Computed properties of HfTiTa4 (F-43m)

HfTiTa4 was built from HfZrTa4 (F-43m) by replacing Zr by Ti.

r2SCAN: meta-GGA DFT, gave the structure
HSE06: hybrid DFT, relaxed for itself

Computing times, on virtual CPUs of a shared AMD EPYC server
Method | k-points | One run
r2SCAN | 9×9×9 | 43 s on 1 CPU
r2SCAN+rVV10+SOC | 9×9×9 | 1.7 min on 1 CPU
HSE06 | 7×7×7 | 50 s on 6 CPUs
PBEsol+DMFT (w2dynamics) | 12×12×12 | not given
One run is the wall time to compute the 6-atom cell from scratch, at fixed geometry with those k-points, plus any analysis of its bands, orbitals and charges, which differs between methods. DMFT's k-points and times are for primitive cells, which can have fewer atoms, and one run covers its bands and all the iterations of its loop.

The plasma energy is the unscreened one, from the bands' slopes on the Fermi surface, which was sampled on a fine grid of its own, and not on the k-mesh. It is not the plasmon's energy, which is shifted by transitions between bands. Among metals that have been measured, Drude fits to optical data mostly come within 10% of such values for simple and noble metals. They are up to about 40% lower for transition metals and their compounds, and lower still for strongly correlated ones. Spin-orbit coupling can matter with Hf and Ta: in tests on metals with 5d elements, it lowered the plasma energy by 5% typically and 17% at most. The product ρλ of resistivity and mean free path follows from the Fermi surface alone, which was sampled on a fine grid of its own, and not on the k-mesh. It assumes one mean free path λ for all electrons, and gives neither ρ nor λ by itself. The smaller it is, the less resistivity a thin film's or wire's surfaces add. As a guide to real films it is rough: among metals that have been measured, fits to resistivity against thickness match it for some, and are larger for most, at times tenfold. Spin-orbit coupling can matter with Hf and Ta: in tests on W and Pt, it raised ρλ by 10 to 25%. HSE06 tends to make a metal's bands too wide and its moments too large, so a GGA is often nearer to measurement.

The crystal is cubic (F-43m). Its primitive cell in fractional coordinates:
a, b, c = 5.474, 5.474, 5.474 Å; α, β, γ = 60°, 60°, 60°
Ti 0.75 0.75 0.75
Hf 0 0 0
Ta 0.3748 0.8756 0.3748
Ta 0.3748 0.3748 0.8756
Ta 0.3748 0.3748 0.3748
Ta 0.8756 0.3748 0.3748

At 0 K, PBEsol in a DFT program finds an imaginary vibration in a supercell of 48 atoms, which may only come from too few k-points. In r2SCAN it is unstable against its elements.

Property | Method and value
Formation energy (eV/atom) | r2SCAN gives 0.203, HSE06 gives 0.239
Volume per atom (Å³) | r2SCAN gives 19.33, HSE06 gives 19.36
Drude plasma energy (mean over directions), in eV | r2SCAN gives 4.04
Resistivity times mean free path, ρλ (mean over directions), in 10⁻¹⁶ Ω m² | r2SCAN gives 7.33

It has no band gap in r2SCAN, and the states at the Fermi level are mainly Ta d and Ti d. It has none in HSE06 either. Dynamical mean-field theory (PBEsol+DMFT in w2dynamics; U = 3.7 eV and J = 0.57 eV on Ti d) describes the paramagnet at 600 K. Such results depend on U and J. The paramagnet is a Fermi liquid. It has a mass enhancement of 1.1 and no large unscreened d moment.